Relaxed structures: MgGeN2

In MgGeN2, every Ge atom was replaced by Si or Sn. Each began in the structure of MgGeN2, and the atoms and the lattice relaxed within its symmetry.

MgGeN2 (Cm), relaxed in PBEsol (VASP):
{"group": "Cm", "cell": {"a": 10.555, "b": 3.149, "c": 5.75, "beta": 98.51}, "sites": [["Ge", "2a", 0.2463, 0.5, 0.2667], ["Ge", "2a", 0.4955, 0, 0.5147], ["Mg", "2a", 0.2489, 0, 0.7542], ["Mg", "2a", 0.5, 0.5, 0.0006], ["N", "2a", 0.1729, 0.5, 0.5411], ["N", "2a", 0.2004, 0, 0.0945], ["N", "2a", 0.4298, 0.5, 0.3322], ["N", "2a", 0.4427, 0, 0.7959]]}

MgGeN2 (Cm), relaxed in TPSS (VASP):
{"group": "Cm", "cell": {"a": 10.576, "b": 3.156, "c": 5.757, "beta": 98.52}, "sites": [["Ge", "2a", 0.2464, 0.5, 0.2662], ["Ge", "2a", 0.4956, 0, 0.515], ["Mg", "2a", 0.2488, 0, 0.7543], ["Mg", "2a", 0.4998, 0.5, 0.0008], ["N", "2a", 0.1732, 0.5, 0.5415], ["N", "2a", 0.2001, 0, 0.0939], ["N", "2a", 0.43, 0.5, 0.3317], ["N", "2a", 0.4425, 0, 0.7966]]}

MgSiN2 (Cm), relaxed in r2SCAN (VASP):
{"group": "Cm", "cell": {"a": 10.122, "b": 3.016, "c": 5.618, "beta": 98.35}, "sites": [["Mg", "2a", 0.0006, 0, 0.0076], ["Mg", "2a", 0.2463, 0, 0.7495], ["N", "2a", 0.1658, 0.5, 0.5194], ["N", "2a", 0.2086, 0, 0.1079], ["N", "2a", 0.426, 0.5, 0.3476], ["N", "2a", 0.4473, 0, 0.786], ["Si", "2a", 0.2476, 0.5, 0.2681], ["Si", "2a", 0.4943, 0, 0.5137]]}

MgSiN2 (Cm), relaxed in PBEsol (VASP):
{"group": "Cm", "cell": {"a": 10.141, "b": 3.02, "c": 5.637, "beta": 98.35}, "sites": [["Mg", "2a", 0.0005, 0, 0.0083], ["Mg", "2a", 0.246, 0, 0.7494], ["N", "2a", 0.1659, 0.5, 0.5192], ["N", "2a", 0.2089, 0, 0.1075], ["N", "2a", 0.4261, 0.5, 0.3476], ["N", "2a", 0.4473, 0, 0.7864], ["Si", "2a", 0.2477, 0.5, 0.2681], ["Si", "2a", 0.4942, 0, 0.5135]]}

MgSiN2 (Cm), relaxed in TPSS (VASP):
{"group": "Cm", "cell": {"a": 10.164, "b": 3.028, "c": 5.658, "beta": 98.31}, "sites": [["Mg", "2a", 0.0003, 0, 0.0082], ["Mg", "2a", 0.2459, 0, 0.7495], ["N", "2a", 0.1656, 0.5, 0.5184], ["N", "2a", 0.2091, 0, 0.1083], ["N", "2a", 0.426, 0.5, 0.3481], ["N", "2a", 0.4476, 0, 0.7856], ["Si", "2a", 0.2478, 0.5, 0.2684], ["Si", "2a", 0.4942, 0, 0.5134]]}

MgSnN2 (Cm), relaxed in PBEsol (VASP):
{"group": "Cm", "cell": {"a": 11.28, "b": 3.399, "c": 5.929, "beta": 100.07}, "sites": [["Mg", "2a", 0.2528, 0, 0.7572], ["Mg", "2a", 0.4967, 0.5, 0.996], ["N", "2a", 0.1845, 0.5, 0.5656], ["N", "2a", 0.1877, 0, 0.0683], ["N", "2a", 0.4347, 0.5, 0.3174], ["N", "2a", 0.4374, 0, 0.8191], ["Sn", "2a", 0.2441, 0.5, 0.255], ["Sn", "2a", 0.4988, 0, 0.5212]]}

MgSnN2 (Cm), relaxed in TPSS (VASP):
{"group": "Cm", "cell": {"a": 11.364, "b": 3.426, "c": 5.964, "beta": 100.16}, "sites": [["Mg", "2a", 0.2529, 0, 0.757], ["Mg", "2a", 0.4964, 0.5, 0.996], ["N", "2a", 0.1854, 0.5, 0.5671], ["N", "2a", 0.1868, 0, 0.0659], ["N", "2a", 0.4351, 0.5, 0.3166], ["N", "2a", 0.437, 0, 0.8211], ["Sn", "2a", 0.244, 0.5, 0.2542], ["Sn", "2a", 0.499, 0, 0.522]]}

MgSiN2 (Cm), held on the lattice of MgGeN2, relaxed in r2SCAN (VASP):
{"group": "Cm", "cell": {"a": 10.553, "b": 3.151, "c": 5.733, "beta": 98.59}, "sites": [["Mg", "2a", 0.002, 0, 0.0023], ["Mg", "2a", 0.2482, 0, 0.7473], ["N", "2a", 0.1631, 0.5, 0.518], ["N", "2a", 0.2097, 0, 0.114], ["N", "2a", 0.4239, 0.5, 0.35], ["N", "2a", 0.4478, 0, 0.7835], ["Si", "2a", 0.2476, 0.5, 0.2713], ["Si", "2a", 0.4942, 0, 0.5134]]}

MgSiN2 (Cm), held on the lattice of MgGeN2, relaxed in PBEsol (VASP):
{"group": "Cm", "cell": {"a": 10.555, "b": 3.149, "c": 5.75, "beta": 98.51}, "sites": [["Mg", "2a", 0.0018, 0, 0.0031], ["Mg", "2a", 0.2478, 0, 0.7471], ["N", "2a", 0.1632, 0.5, 0.5177], ["N", "2a", 0.21, 0, 0.1138], ["N", "2a", 0.4241, 0.5, 0.3501], ["N", "2a", 0.4477, 0, 0.7838], ["Si", "2a", 0.2478, 0.5, 0.2712], ["Si", "2a", 0.494, 0, 0.513]]}

MgSiN2 (Cm), held on the lattice of MgGeN2, relaxed in TPSS (VASP):
{"group": "Cm", "cell": {"a": 10.576, "b": 3.156, "c": 5.756, "beta": 98.52}, "sites": [["Mg", "2a", 0.0017, 0, 0.0033], ["Mg", "2a", 0.2477, 0, 0.7474], ["N", "2a", 0.1629, 0.5, 0.5169], ["N", "2a", 0.2103, 0, 0.1144], ["N", "2a", 0.4239, 0.5, 0.3504], ["N", "2a", 0.448, 0, 0.7833], ["Si", "2a", 0.2479, 0.5, 0.2713], ["Si", "2a", 0.4941, 0, 0.5129]]}
